Relaxed structures: GaAs

A uniaxial stress strained GaAs along [110]. Positive strain is tensile. The atoms and the rest of the lattice relaxed, so that the only stress is the imposed one.

GaAs (F-43m), relaxed in vdW-DF-cx (VASP):
{"group": "F-43m", "cell": {"a": 5.68}, "sites": [["As", "4d", 0.25, 0.25, 0.75], ["Ga", "4a", 0, 0, 0]]}

GaAs (F-43m), relaxed in rSCAN (GPAW):
{"group": "F-43m", "cell": {"a": 5.681}, "sites": [["As", "4d", 0.25, 0.25, 0.75], ["Ga", "4a", 0, 0, 0]]}

GaAs (F-43m), -2.4% uniaxial strain along [110], relaxed in PBEsol (Quantum ESPRESSO):
{"group": "Imm2", "cell": {"a": 3.909, "b": 4.007, "c": 5.721}, "sites": [["As", "2b", 0, 0.5, 0.2483], ["Ga", "2a", 0, 0, 0.0017]]}

GaAs (F-43m), -2.4% uniaxial strain along [110], relaxed in rSCAN (GPAW):
{"group": "Imm2", "cell": {"a": 3.92, "b": 4.019, "c": 5.739}, "sites": [["As", "2b", 0, 0.5, 0.7517], ["Ga", "2a", 0, 0, 0.9983]]}

GaAs (F-43m), -2.4% uniaxial strain along [110], relaxed in LDA (CP2K):
{"group": "Imm2", "cell": {"a": 3.88, "b": 3.978, "c": 5.679}, "sites": [["As", "2b", 0, 0.5, 0.2483], ["Ga", "2a", 0, 0, 0.0017]]}

GaAs (F-43m), -1.2% uniaxial strain along [110], relaxed in PBEsol (Quantum ESPRESSO):
{"group": "Imm2", "cell": {"a": 3.957, "b": 4.006, "c": 5.692}, "sites": [["As", "2b", 0, 0.5, 0.2491], ["Ga", "2a", 0, 0, 0.0009]]}

GaAs (F-43m), -1.2% uniaxial strain along [110], relaxed in rSCAN (GPAW):
{"group": "Imm2", "cell": {"a": 3.969, "b": 4.018, "c": 5.71}, "sites": [["As", "2b", 0, 0.5, 0.7508], ["Ga", "2a", 0, 0, 0.9992]]}

GaAs (F-43m), -1.2% uniaxial strain along [110], relaxed in LDA (CP2K):
{"group": "Imm2", "cell": {"a": 3.927, "b": 3.976, "c": 5.651}, "sites": [["As", "2b", 0, 0.5, 0.2491], ["Ga", "2a", 0, 0, 0.0009]]}

GaAs (F-43m), +1.2% uniaxial strain along [110], relaxed in PBEsol (Quantum ESPRESSO):
{"group": "Imm2", "cell": {"a": 4.004, "b": 4.053, "c": 5.633}, "sites": [["As", "2b", 0, 0.5, 0.7509], ["Ga", "2a", 0, 0, 0.9991]]}

GaAs (F-43m), +1.2% uniaxial strain along [110], relaxed in rSCAN (GPAW):
{"group": "Imm2", "cell": {"a": 4.016, "b": 4.065, "c": 5.651}, "sites": [["As", "2b", 0, 0.5, 0.7508], ["Ga", "2a", 0, 0, 0.9992]]}

GaAs (F-43m), +1.2% uniaxial strain along [110], relaxed in LDA (CP2K):
{"group": "Imm2", "cell": {"a": 3.974, "b": 4.023, "c": 5.592}, "sites": [["As", "2b", 0, 0.5, 0.7508], ["Ga", "2a", 0, 0, 0.9992]]}

GaAs (F-43m), +2.4% uniaxial strain along [110], relaxed in PBEsol (Quantum ESPRESSO):
{"group": "Imm2", "cell": {"a": 4.002, "b": 4.101, "c": 5.601}, "sites": [["As", "2b", 0, 0.5, 0.7517], ["Ga", "2a", 0, 0, 0.9983]]}

GaAs (F-43m), +2.4% uniaxial strain along [110], relaxed in vdW-DF-cx (VASP):
{"group": "Imm2", "cell": {"a": 4.015, "b": 4.113, "c": 5.618}, "sites": [["As", "2b", 0, 0.5, 0.7517], ["Ga", "2a", 0, 0, 0.9983]]}

GaAs (F-43m), +2.4% uniaxial strain along [110], relaxed in rSCAN (GPAW):
{"group": "Imm2", "cell": {"a": 4.015, "b": 4.113, "c": 5.621}, "sites": [["As", "2b", 0, 0.5, 0.2484], ["Ga", "2a", 0, 0, 0.0016]]}

GaAs (F-43m), +2.4% uniaxial strain along [110], relaxed in LDA (CP2K):
{"group": "Imm2", "cell": {"a": 3.973, "b": 4.071, "c": 5.562}, "sites": [["As", "2b", 0, 0.5, 0.7517], ["Ga", "2a", 0, 0, 0.9983]]}

GaAs (F-43m), +2.4% uniaxial strain along [110], other dimensions held, relaxed in PBEsol (Quantum ESPRESSO):
{"group": "Imm2", "cell": {"a": 4.005, "b": 4.101, "c": 5.664}, "sites": [["As", "2b", 0, 0.5, 0.7516], ["Ga", "2a", 0, 0, 0.9984]]}
